Relaxed structures: Zn4P6N12S

In Zn4P6N12S, one P atom in 12 was replaced by As or Sn. All runs used one cell of 46 atoms, in which the atoms and the lattice relaxed.

Zn4P6N12S (I-43m), relaxed in vdW-DF3-opt1 (Quantum ESPRESSO):
{"group": "I-43m", "cell": {"a": 8.192}, "sites": [["N", "24g", 0.0921, 0.3602, 0.6398], ["P", "12d", 0, 0.25, 0.5], ["S", "2a", 0, 0, 0], ["Zn", "8c", 0.1647, 0.1647, 0.1647]]}

As substituting for P in Zn4P6N12S (I-43m), 1 in 12, relaxed in r2SCAN (our DFT code):
{"group": "P-4", "cell": {"a": 8.224, "c": 8.18}, "sites": [["As", "1a", 0, 0, 0], ["N", "4h", 0.0881, 0.1419, 0.6086], ["N", "4h", 0.0989, 0.85, 0.8835], ["N", "4h", 0.1398, 0.3598, 0.8379], ["N", "4h", 0.1399, 0.6346, 0.6556], ["N", "4h", 0.3593, 0.5876, 0.8899], ["N", "4h", 0.362, 0.4086, 0.6102], ["P", "1b", 0, 0, 0.5], ["P", "1c", 0.5, 0.5, 0], ["P", "1d", 0.5, 0.5, 0.5], ["P", "4h", 0.0022, 0.7454, 0.7461], ["P", "4h", 0.2507, 0.4983, 0.7484], ["S", "2g", 0, 0.5, 0.2482], ["Zn", "4h", 0.1658, 0.6669, 0.4129], ["Zn", "4h", 0.169, 0.3391, 0.0831]]}

As substituting for P in Zn4P6N12S (I-43m), 1 in 12, relaxed in PBEsol (our DFT code):
{"group": "P-4", "cell": {"a": 8.222, "c": 8.175}, "sites": [["As", "1a", 0, 0, 0], ["N", "4h", 0.0901, 0.1416, 0.6089], ["N", "4h", 0.1009, 0.8502, 0.8829], ["N", "4h", 0.1394, 0.6342, 0.6538], ["N", "4h", 0.1395, 0.3602, 0.8399], ["N", "4h", 0.3597, 0.5895, 0.8896], ["N", "4h", 0.3623, 0.4068, 0.6105], ["P", "1b", 0, 0, 0.5], ["P", "1c", 0.5, 0.5, 0], ["P", "1d", 0.5, 0.5, 0.5], ["P", "4h", 0.0021, 0.7453, 0.7461], ["P", "4h", 0.2507, 0.4984, 0.7485], ["S", "2g", 0, 0.5, 0.2483], ["Zn", "4h", 0.1652, 0.6663, 0.4123], ["Zn", "4h", 0.1683, 0.3398, 0.0839]]}

As substituting for P in Zn4P6N12S (I-43m), 1 in 12, relaxed in vdW-DF3-opt1 (Quantum ESPRESSO):
{"group": "P-4", "cell": {"a": 8.247, "c": 8.192}, "sites": [["As", "1a", 0, 0, 0], ["N", "4h", 0.0902, 0.1418, 0.6088], ["N", "4h", 0.1022, 0.8489, 0.8821], ["N", "4h", 0.1393, 0.6335, 0.6532], ["N", "4h", 0.1395, 0.3603, 0.84], ["N", "4h", 0.3597, 0.5895, 0.8895], ["N", "4h", 0.3626, 0.4065, 0.6106], ["P", "1b", 0, 0, 0.5], ["P", "1c", 0.5, 0.5, 0], ["P", "1d", 0.5, 0.5, 0.5], ["P", "4h", 0.0022, 0.7447, 0.7456], ["P", "4h", 0.2508, 0.4982, 0.7483], ["S", "2g", 0, 0.5, 0.2481], ["Zn", "4h", 0.1648, 0.666, 0.4115], ["Zn", "4h", 0.1682, 0.3408, 0.0843]]}

Sn substituting for P in Zn4P6N12S (I-43m), 1 in 12, spin-polarized, relaxed in r2SCAN (our DFT code):
{"group": "P-4", "cell": {"a": 8.298, "c": 8.194}, "sites": [["N", "4h", 0.0843, 0.1454, 0.6062], ["N", "4h", 0.113, 0.8357, 0.8691], ["N", "4h", 0.138, 0.3592, 0.8344], ["N", "4h", 0.1381, 0.622, 0.6456], ["N", "4h", 0.3583, 0.5822, 0.8887], ["N", "4h", 0.3665, 0.4054, 0.6112], ["P", "1b", 0, 0, 0.5], ["P", "1c", 0.5, 0.5, 0], ["P", "1d", 0.5, 0.5, 0.5], ["P", "4h", 0.0088, 0.7382, 0.74], ["P", "4h", 0.2506, 0.4941, 0.7448], ["S", "2g", 0, 0.5, 0.2427], ["Sn", "1a", 0, 0, 0], ["Zn", "4h", 0.1643, 0.6687, 0.4071], ["Zn", "4h", 0.1742, 0.3433, 0.0817]]}

Sn substituting for P in Zn4P6N12S (I-43m), 1 in 12, spin-polarized, relaxed in PBEsol (our DFT code):
{"group": "P-4", "cell": {"a": 8.295, "c": 8.184}, "sites": [["N", "4h", 0.0867, 0.1452, 0.6064], ["N", "4h", 0.1147, 0.8366, 0.8682], ["N", "4h", 0.1373, 0.6215, 0.6442], ["N", "4h", 0.1377, 0.3597, 0.8366], ["N", "4h", 0.3587, 0.5843, 0.8884], ["N", "4h", 0.3668, 0.4038, 0.6116], ["P", "1b", 0, 0, 0.5], ["P", "1c", 0.5, 0.5, 0], ["P", "1d", 0.5, 0.5, 0.5], ["P", "4h", 0.0085, 0.7384, 0.7401], ["P", "4h", 0.2506, 0.4943, 0.7451], ["S", "2g", 0, 0.5, 0.2429], ["Sn", "1a", 0, 0, 0], ["Zn", "4h", 0.1638, 0.668, 0.4065], ["Zn", "4h", 0.1734, 0.344, 0.0825]]}
